Relaxed structures: Mg3V2O8

In Mg3V2O8, one O atom in 32 (3-fold site) was replaced by H, P or S. All runs used one cell of 52 atoms, in which the atoms and the lattice relaxed.

H substituting for O (3-fold site) in Mg3V2O8 (R-3m), 1 in 32, spin-polarized, relaxed in HSE06:
52
Lattice="-5.9929 3.46 -4.5356 6.0328 3.4737 -4.5773 0.0081 -6.9614 -4.5773" pbc="T T T"
Mg -1.461 0.844 -11.373
O -4.321 -2.555 -10.269
O -1.585 -2.54 -10.274
O 1.668 -2.548 -10.271
O 4.409 -2.546 -10.262
O -2.974 -0.161 -10.282
O 3.04 -0.17 -10.271
O 0.049 -0.028 -10.327
O 1.408 2.642 -10.274
O -1.348 2.656 -10.282
O 0.052 5.02 -10.269
V -2.961 -1.753 -9.708
V 3.038 -1.754 -9.711
V 0.038 3.441 -9.708
V 0.056 -0.033 -8.522
O -1.311 0.757 -7.966
O -2.984 -1.762 -7.915
O 3.022 -1.744 -7.895
O 0.063 -1.613 -7.931
O 1.428 0.752 -7.931
O 0.034 3.465 -7.915
Mg 1.538 -2.737 -6.963
Mg 3.139 0.037 -6.963
Mg -4.487 -2.629 -6.84
Mg -1.486 -2.612 -6.816
Mg -2.987 -0.034 -6.817
Mg -1.463 2.604 -6.817
Mg 1.52 2.593 -6.816
Mg 0.033 5.201 -6.84
O 0.05 -3.5 -5.812
O -2.986 1.724 -5.765
O 3.056 1.707 -5.812
O -1.452 -0.873 -5.714
O 0.03 1.694 -5.714
H 1.275 -0.736 -5.624
V -0.164 0.095 -5.151
V 0.044 -3.48 -4.01
V -3.017 1.742 -3.961
V 3.036 1.702 -4.01
O -1.325 -2.676 -3.451
O 1.655 2.485 -3.451
O 0.013 -5.059 -3.43
O 1.416 -2.685 -3.448
O 3.034 0.116 -3.448
O -3.011 0.16 -3.389
O -4.391 2.535 -3.39
O -1.644 2.527 -3.389
O 4.388 2.519 -3.43
O 0.003 -0.002 -3.286
Mg -1.476 -0.852 -2.276
Mg 1.508 -0.871 -2.326
Mg 0 1.704 -2.276

H substituting for O (3-fold site) in Mg3V2O8 (R-3m), 1 in 32, spin-polarized, relaxed in PBEsol:
52
Lattice="-6.0026 3.4656 -4.5371 6.0317 3.4773 -4.5661 0.0045 -6.9623 -4.5661" pbc="T T T"
Mg 0.028 -1.754 -11.393
Mg -1.473 0.85 -11.362
Mg 1.533 0.853 -11.393
O -4.353 -2.559 -10.261
O -1.587 -2.546 -10.262
O 1.645 -2.55 -10.255
O 4.416 -2.55 -10.25
O 3.031 -0.15 -10.255
O -2.988 -0.141 -10.266
O 0.035 -0.02 -10.308
O 1.411 2.647 -10.262
O -1.372 2.659 -10.266
O 0.039 5.049 -10.261
V -2.978 -1.75 -9.697
V 3.032 -1.75 -9.694
V 0.027 3.454 -9.697
V 0.042 -0.024 -8.501
O -2.994 -1.759 -7.9
O 3.015 -1.741 -7.876
O 0.048 -1.621 -7.912
O -1.343 0.776 -7.946
O 1.428 0.769 -7.912
O 0.027 3.473 -7.9
Mg 1.53 -2.716 -6.929
Mg 3.117 0.033 -6.929
Mg -1.496 -2.62 -6.811
Mg -2.996 -0.025 -6.817
Mg -1.476 2.608 -6.817
Mg 1.521 2.606 -6.811
O 0.038 -3.5 -5.8
O -2.995 1.729 -5.765
O 3.05 1.717 -5.8
O -1.459 -0.873 -5.701
O 0.026 1.7 -5.701
H 1.31 -0.756 -5.635
V -0.147 0.085 -5.164
V 0.035 -3.483 -3.997
V -3.02 1.744 -3.96
V 3.034 1.711 -3.997
O 0.006 -5.078 -3.414
O -1.346 -2.67 -3.438
O 1.422 -2.679 -3.438
O -3.015 0.145 -3.387
O 3.031 0.108 -3.438
O -4.407 2.544 -3.387
O -1.633 2.538 -3.387
O 1.639 2.501 -3.438
O 4.401 2.534 -3.414
O 0.007 -0.004 -3.306
Mg -1.479 -0.855 -2.286
Mg 1.508 -0.87 -2.32
Mg 0 1.709 -2.286

H substituting for O (3-fold site) in Mg3V2O8 (R-3m), 1 in 32, spin-polarized, relaxed in r2SCAN:
52
Lattice="-5.989 3.4578 -4.5485 6.0209 3.4712 -4.5799 0.0043 -6.9498 -4.5799" pbc="T T T"
Mg -1.469 0.848 -11.397
O -4.341 -2.556 -10.289
O -1.58 -2.541 -10.292
O 1.643 -2.545 -10.288
O 4.408 -2.545 -10.28
O -2.979 -0.141 -10.297
O 3.026 -0.15 -10.288
O 0.037 -0.021 -10.339
O 1.411 2.639 -10.292
O -1.368 2.651 -10.297
O 0.043 5.037 -10.289
V -2.968 -1.748 -9.723
V 3.026 -1.747 -9.721
V 0.029 3.445 -9.723
V 0.043 -0.025 -8.532
O -1.337 0.772 -7.966
O -2.987 -1.757 -7.925
O 3.008 -1.737 -7.901
O 0.049 -1.619 -7.938
O 1.426 0.767 -7.938
O 0.028 3.465 -7.925
Mg 1.527 -2.713 -6.95
Mg 3.113 0.034 -6.95
Mg -4.489 -2.621 -6.849
Mg -1.492 -2.615 -6.831
Mg -2.988 -0.03 -6.832
Mg -1.468 2.603 -6.832
Mg 1.519 2.6 -6.831
Mg 0.025 5.198 -6.849
O 0.04 -3.493 -5.814
O -2.986 1.724 -5.777
O 3.045 1.712 -5.814
O -1.459 -0.877 -5.72
H 1.303 -0.753 -5.66
O 0.03 1.702 -5.72
V -0.148 0.085 -5.176
V 0.035 -3.477 -4.009
V -3.013 1.74 -3.97
V 3.029 1.708 -4.009
O 0.006 -5.071 -3.425
O -1.345 -2.666 -3.444
O 1.421 -2.677 -3.444
O -3.008 0.143 -3.394
O 3.028 0.108 -3.444
O -4.398 2.539 -3.395
O -1.628 2.533 -3.394
O 1.637 2.498 -3.444
O 4.394 2.53 -3.425
O 0.007 -0.004 -3.307
Mg -1.475 -0.853 -2.29
Mg 1.504 -0.869 -2.326
Mg 0.001 1.704 -2.29

P substituting for O (3-fold site) in Mg3V2O8 (R-3m), 1 in 32, spin-polarized, relaxed in HSE06:
52
Lattice="-6.0183 3.4746 -4.5143 6.0998 3.4671 -4.626 0.0473 -7.0161 -4.626" pbc="T T T"
Mg -1.406 0.812 -11.427
O 1.745 -2.613 -10.358
O 4.514 -2.606 -10.361
O -2.912 -0.246 -10.364
O 3.136 -0.205 -10.358
O 0.112 -0.064 -10.401
O -1.243 2.645 -10.364
O -4.296 -2.604 -10.31
O -1.54 -2.596 -10.323
O 1.478 2.632 -10.323
O 0.108 5.023 -10.31
V -2.916 -1.814 -9.75
V 3.131 -1.808 -9.835
V 0.113 3.432 -9.75
V 0.095 -0.055 -8.585
O 3.146 -1.817 -8.049
O 0.102 -1.646 -8.005
O -1.274 0.735 -8.047
O 1.477 0.735 -8.005
O -2.955 -1.78 -7.949
O 0.064 3.449 -7.949
Mg 1.617 -2.853 -7.135
Mg 3.279 0.026 -7.135
Mg -4.466 -2.658 -6.861
Mg 0.068 5.197 -6.861
Mg 0.022 -5.295 -6.835
Mg -1.436 -2.591 -6.833
Mg -2.99 -0.029 -6.842
Mg 1.526 2.539 -6.833
Mg -1.47 2.604 -6.842
Mg 4.597 2.628 -6.835
O 0.077 -3.569 -5.864
O 3.129 1.717 -5.864
O -2.999 1.731 -5.757
O -1.472 -0.798 -5.743
O -0.046 1.674 -5.743
P 1.582 -0.913 -5.501
V -0.225 0.13 -5.031
V 0.097 -3.488 -4.063
V 3.069 1.659 -4.063
V -3.039 1.755 -3.95
O 0.052 -5.059 -3.479
O -1.266 -2.664 -3.509
O 1.674 2.428 -3.509
O 4.407 2.484 -3.479
O 1.473 -2.703 -3.45
O 3.077 0.076 -3.45
O -3.031 0.174 -3.378
O -1.667 2.538 -3.378
O -4.418 2.551 -3.37
O -0.062 0.036 -3.242
Mg 1.508 -0.871 -2.269

P substituting for O (3-fold site) in Mg3V2O8 (R-3m), 1 in 32, spin-polarized, relaxed in PBEsol:
52
Lattice="-6.022 3.4768 -4.5089 6.1012 3.4649 -4.6207 0.0499 -7.0163 -4.6207" pbc="T T T"
Mg -1.404 0.81 -11.421
O -2.911 -0.231 -10.357
O 0.113 -0.065 -10.386
O -1.255 2.637 -10.357
O -4.311 -2.61 -10.303
O -1.529 -2.609 -10.325
O 1.732 -2.624 -10.349
O 4.529 -2.615 -10.349
O 3.139 -0.188 -10.349
O 1.495 2.629 -10.325
O 0.105 5.038 -10.303
V 3.132 -1.808 -9.828
V -2.915 -1.815 -9.743
V 0.114 3.432 -9.743
V 0.092 -0.053 -8.569
O 3.146 -1.816 -8.037
O 0.104 -1.659 -7.988
O -1.294 0.747 -8.027
O 1.489 0.739 -7.988
O -2.956 -1.778 -7.94
O 0.062 3.449 -7.94
Mg 1.622 -2.843 -7.122
Mg 3.273 0.017 -7.122
Mg -4.467 -2.652 -6.851
Mg 0.063 5.195 -6.851
Mg 0.029 -5.289 -6.834
Mg -1.437 -2.595 -6.826
Mg -2.982 -0.025 -6.843
Mg 1.529 2.542 -6.826
Mg -1.469 2.594 -6.843
Mg 4.595 2.62 -6.834
O 0.085 -3.561 -5.856
O 3.126 1.707 -5.856
O -2.998 1.731 -5.752
O -1.479 -0.812 -5.74
O -0.036 1.687 -5.74
P 1.605 -0.927 -5.457
V -0.223 0.129 -5.024
V 0.096 -3.482 -4.056
V 3.063 1.658 -4.056
V -3.039 1.755 -3.943
O 0.05 -5.071 -3.468
O 1.491 -2.678 -3.461
O -1.277 -2.646 -3.498
O 3.065 0.048 -3.461
O 1.653 2.429 -3.498
O 4.416 2.493 -3.468
O -3.035 0.158 -3.365
O -1.654 2.549 -3.365
O -4.43 2.558 -3.364
O -0.062 0.036 -3.235
Mg 1.507 -0.87 -2.266

P substituting for O (3-fold site) in Mg3V2O8 (R-3m), 1 in 32, spin-polarized, relaxed in r2SCAN:
52
Lattice="-6.014 3.4722 -4.5263 6.0914 3.4643 -4.6332 0.0455 -7.0075 -4.6332" pbc="T T T"
Mg -1.406 0.812 -11.462
O -1.529 -2.602 -10.352
O 1.724 -2.616 -10.382
O 4.516 -2.607 -10.383
O -2.914 -0.232 -10.392
O 3.128 -0.185 -10.382
O 0.105 -0.061 -10.418
O -1.256 2.639 -10.392
O 1.489 2.625 -10.352
O -4.31 -2.609 -10.334
O 0.104 5.037 -10.334
V 3.121 -1.802 -9.856
V -2.916 -1.812 -9.772
V 0.111 3.431 -9.772
V 0.084 -0.049 -8.6
O 3.135 -1.81 -8.064
O -1.299 0.75 -8.053
O -2.956 -1.777 -7.967
O 0.094 -1.654 -8.017
O 1.48 0.745 -8.017
O 0.061 3.449 -7.967
Mg 1.61 -2.84 -7.144
Mg 3.265 0.026 -7.144
Mg 0.026 -5.286 -6.852
Mg -4.467 -2.648 -6.874
Mg -1.441 -2.595 -6.85
Mg -2.981 -0.027 -6.862
Mg 1.527 2.545 -6.85
Mg -1.467 2.596 -6.862
Mg 4.591 2.62 -6.852
Mg 0.06 5.192 -6.874
Mg -4.507 2.602 -6.796
O 0.076 -3.562 -5.872
O 3.123 1.715 -5.872
O -1.478 -0.808 -5.761
O -2.994 1.729 -5.768
O -0.04 1.684 -5.761
P 1.596 -0.921 -5.494
V -0.225 0.13 -5.038
V 0.091 -3.485 -4.068
V 3.064 1.663 -4.068
V -3.035 1.752 -3.958
O 0.044 -5.073 -3.478
O -1.279 -2.646 -3.508
O 1.652 2.431 -3.508
O 4.415 2.498 -3.478
O 1.478 -2.695 -3.449
O 3.073 0.067 -3.449
O -3.028 0.157 -3.379
O -1.65 2.544 -3.379
O -4.424 2.554 -3.374
O -0.061 0.035 -3.248

S substituting for O (3-fold site) in Mg3V2O8 (R-3m), 1 in 32, relaxed in HSE06:
52
Lattice="-6.0066 3.4679 -4.531 6.0809 3.4815 -4.618 0.0253 -7.007 -4.618" pbc="T T T"
Mg -1.433 0.827 -11.445
O 1.709 -2.592 -10.36
O 4.47 -2.581 -10.362
O -2.937 -0.239 -10.361
O 3.099 -0.184 -10.36
O 0.076 -0.044 -10.401
O -1.261 2.663 -10.361
O -4.314 -2.604 -10.315
O -1.555 -2.587 -10.31
O 1.463 2.64 -10.31
O 0.098 5.038 -10.315
V -2.938 -1.806 -9.752
V 3.091 -1.784 -9.829
V 0.095 3.448 -9.752
V 0.055 -0.032 -8.591
O 3.098 -1.789 -8.04
O 0.051 -1.625 -8.029
O -1.314 0.758 -8.026
O 1.432 0.769 -8.029
O -2.97 -1.778 -7.942
O -4.598 0.695 -7.928
O 0.055 3.461 -7.942
O -2.901 3.634 -7.928
Mg 1.562 -2.794 -7.111
Mg 3.201 0.044 -7.111
Mg -4.489 -2.65 -6.866
Mg -1.461 -2.63 -6.869
Mg 1.547 2.58 -6.869
Mg 0.051 5.213 -6.866
Mg 0.016 -5.282 -6.841
Mg -2.988 -0.035 -6.849
Mg -1.464 2.605 -6.849
Mg 4.582 2.627 -6.841
O 0.053 -3.549 -5.854
O 3.1 1.728 -5.854
O -2.991 1.727 -5.78
O -1.419 -0.796 -5.723
O -0.02 1.627 -5.723
S 1.623 -0.937 -5.493
V -0.141 0.081 -5.07
V 0.051 -3.518 -4.042
V -3.028 1.748 -3.97
V 3.072 1.715 -4.042
O 0.005 -5.098 -3.469
O -1.305 -2.672 -3.494
O 1.661 2.466 -3.494
O 4.418 2.544 -3.469
O -3.022 0.166 -3.397
O -4.399 2.54 -3.388
O -1.655 2.535 -3.397
O -0.066 0.038 -3.274
Mg 1.512 -0.873 -2.312

S substituting for O (3-fold site) in Mg3V2O8 (R-3m), 1 in 32, relaxed in PBEsol:
52
Lattice="-6.0098 3.4697 -4.5285 6.083 3.4826 -4.6146 0.0254 -7.0093 -4.6146" pbc="T T T"
Mg -1.436 0.829 -11.438
O 1.695 -2.602 -10.354
O 4.484 -2.589 -10.355
O -2.942 -0.224 -10.361
O 3.101 -0.167 -10.354
O 0.075 -0.044 -10.394
O -1.277 2.66 -10.361
O -4.329 -2.613 -10.311
O -1.544 -2.595 -10.309
O 1.476 2.635 -10.309
O 0.098 5.056 -10.311
V 3.09 -1.784 -9.824
V -2.941 -1.807 -9.748
V 0.094 3.45 -9.748
V 0.051 -0.03 -8.584
O 3.096 -1.788 -8.031
O 0.05 -1.637 -8.017
O -1.332 0.769 -8.014
O 1.442 0.775 -8.017
O -2.973 -1.777 -7.938
O -4.586 0.711 -7.924
O 0.052 3.463 -7.938
O -2.909 3.616 -7.924
Mg 1.564 -2.793 -7.107
Mg 3.201 0.042 -7.107
Mg -4.492 -2.648 -6.862
Mg -1.462 -2.628 -6.861
Mg 1.545 2.58 -6.861
Mg 0.047 5.214 -6.862
Mg 0.018 -5.281 -6.842
Mg -2.985 -0.034 -6.845
Mg -1.463 2.602 -6.845
Mg 4.582 2.625 -6.842
O 0.06 -3.545 -5.851
O 3.1 1.72 -5.851
O -2.989 1.726 -5.775
O -1.429 -0.812 -5.725
O -0.011 1.644 -5.725
S 1.636 -0.944 -5.477
V -0.14 0.081 -5.07
V 0.051 -3.516 -4.039
V -3.027 1.748 -3.964
V 3.07 1.714 -4.039
O 0.003 -5.111 -3.462
O -1.314 -2.655 -3.49
O 1.642 2.465 -3.49
O 4.428 2.553 -3.462
O -3.024 0.15 -3.387
O -4.412 2.547 -3.381
O -1.642 2.544 -3.387
O -0.064 0.037 -3.27
Mg 1.514 -0.874 -2.312

S substituting for O (3-fold site) in Mg3V2O8 (R-3m), 1 in 32, relaxed in r2SCAN:
52
Lattice="-6.0017 3.4651 -4.5412 6.074 3.4786 -4.6261 0.0245 -6.9996 -4.6261" pbc="T T T"
O 1.692 -2.597 -10.383
O 4.476 -2.584 -10.384
O -2.938 -0.225 -10.39
O 3.095 -0.167 -10.383
O 0.073 -0.042 -10.42
O -1.274 2.656 -10.39
O -4.326 -2.61 -10.338
O -1.542 -2.592 -10.336
O 1.474 2.631 -10.336
O 0.097 5.051 -10.338
V -2.937 -1.804 -9.773
V 3.085 -1.781 -9.848
V 0.094 3.446 -9.773
V 0.05 -0.029 -8.607
O 3.091 -1.785 -8.054
O -2.969 -1.775 -7.96
O 0.047 -1.636 -8.04
O -1.332 0.769 -8.035
O 1.44 0.777 -8.04
O 0.053 3.459 -7.96
O -4.583 0.705 -7.937
O -2.902 3.617 -7.937
Mg 1.559 -2.79 -7.123
Mg 3.196 0.045 -7.123
Mg 0.017 -5.275 -6.86
Mg -4.486 -2.645 -6.879
Mg -1.462 -2.626 -6.88
Mg 4.569 -2.638 -6.931
Mg -2.983 -0.034 -6.863
Mg -1.462 2.6 -6.863
Mg 1.543 2.579 -6.88
Mg 4.577 2.623 -6.86
Mg 0.047 5.208 -6.879
O 0.055 -3.544 -5.864
O 3.097 1.724 -5.864
O -2.986 1.724 -5.788
O -1.431 -0.809 -5.742
O -0.015 1.643 -5.742
S 1.628 -0.94 -5.501
V -0.144 0.083 -5.082
V 0.05 -3.514 -4.049
V -3.024 1.746 -3.975
V 3.068 1.713 -4.049
O 0.003 -5.107 -3.47
O -1.314 -2.655 -3.497
O 1.642 2.466 -3.497
O 4.425 2.551 -3.47
O -3.019 0.149 -3.397
O -4.407 2.545 -3.389
O -1.638 2.54 -3.397
O -0.064 0.037 -3.28
Mg 1.511 -0.872 -2.312
